Computed properties of NiPtPdCu (F-43m)

This crystal was derived from FePtPdCu (F-43m) by replacing Fe by Co, then replacing Co by Ni.

Method
PBEsol: plane-wave DFT (our DFT code), gave the structure
HSE06: hybrid DFT (our DFT code), relaxed for itself
PET-OMat-S: machine-learned potential, relaxed for itself

Computing times, on virtual CPUs of a shared AMD EPYC server
Method | k-points | One run
PBEsol (our DFT code) | 11×11×11 | 39 s on 1 CPU
r2SCAN (VASP) | 11×11×11 | not given
TASK (VASP) | 11×11×11 | not given
HSE06 (our DFT code) | 9×9×9 | 58 s on 8 CPUs
RPA@PBEsol (VASP) | n/a | not given
PET-OMat-S | n/a | under 1 s on 1 CPU
PBEsol+DMFT (w2dynamics) | 18×18×18 | not given
One run is the wall time to compute the 4-atom cell from scratch, at fixed geometry with those k-points, plus any analysis of its bands, orbitals and charges, which differs between methods. The RPA's time for a cell covers about twenty starts of its program, on the primitive cell and several k-meshes, which count as one run. DMFT's k-points and times are for primitive cells, which can have fewer atoms, and one run covers its bands and all the iterations of its loop.

A machine-learned potential finds that this structure, once disturbed, distorts and gains at least 28 meV per atom. The Fermi velocity is from interpolated bands, which at times puts it 10 to 20% too low. HSE06 tends to make a metal's bands too wide and its moments too large, so a GGA is often nearer to measurement. The density of states is a broadened average over interpolated bands, and can be 20% or more from the value at the Fermi level itself. The spins were started parallel, and another order may lie lower.

Structure
The crystal is cubic (F-43m). Its primitive cell in extended XYZ format, in Å:
4
Lattice="0 2.9562 2.9562 2.9562 0 2.9562 2.9562 2.9562 0" pbc="T T T"
Ni 0 0 0
Cu 2.956 2.956 2.956
Pd 4.434 4.434 4.434
Pt 1.478 1.478 1.478

Properties
Formation energy (eV/atom): PBEsol gives −0.028, HSE06 gives −0.170, PET-OMat-S gives −0.045
Spin moment per atom (μB): PBEsol gives 0.33, HSE06 gives 0.42
Volume per atom (Å³): PBEsol gives 12.92, HSE06 gives 13.32, PET-OMat-S gives 13.47
Density of states at E_F (states/eV per atom): PBEsol gives 1.19, HSE06 gives 0.62
Highest phonon at Γ (cm⁻¹): PBEsol gives 223, HSE06 gives 221, PET-OMat-S gives 208
Mean Fermi velocity (10⁵ m/s): PBEsol gives 2.1

It has no band gap in PBEsol, and the states at the Fermi level are mainly Ni d and Pt d. It has none in HSE06 either. Dynamical mean-field theory (PBEsol+DMFT in w2dynamics; U = 8.5 eV and J = 0.93 eV on Ni d; U = 5.1 eV and J = 0.7 eV on Pd d) describes the paramagnet at 600 K. Such results depend on U and J. The paramagnet is a Fermi liquid. It has a mass enhancement of 1.7 and no large unscreened d moment.

Experiment
A sample of this composition has been made, with a cell that fits Fm-3m (Freudenberger et al., 2017).

Stability
At 0 K, PBEsol finds it unstable against strain. The RPA's numerical error is about 5 meV per atom in a crystal with a clear gap and 15 in one without (40 in a magnetic metal), or at times three times that, so it doesn't resolve smaller differences. Its formation energies count from magnetic elements whose own energies can be 0.1 to 0.2 eV per atom off. In RPA@PBEsol (VASP), at the PBEsol geometry and so with some strain energy, this crystal's formation energy from the elements is −0.081 eV/atom.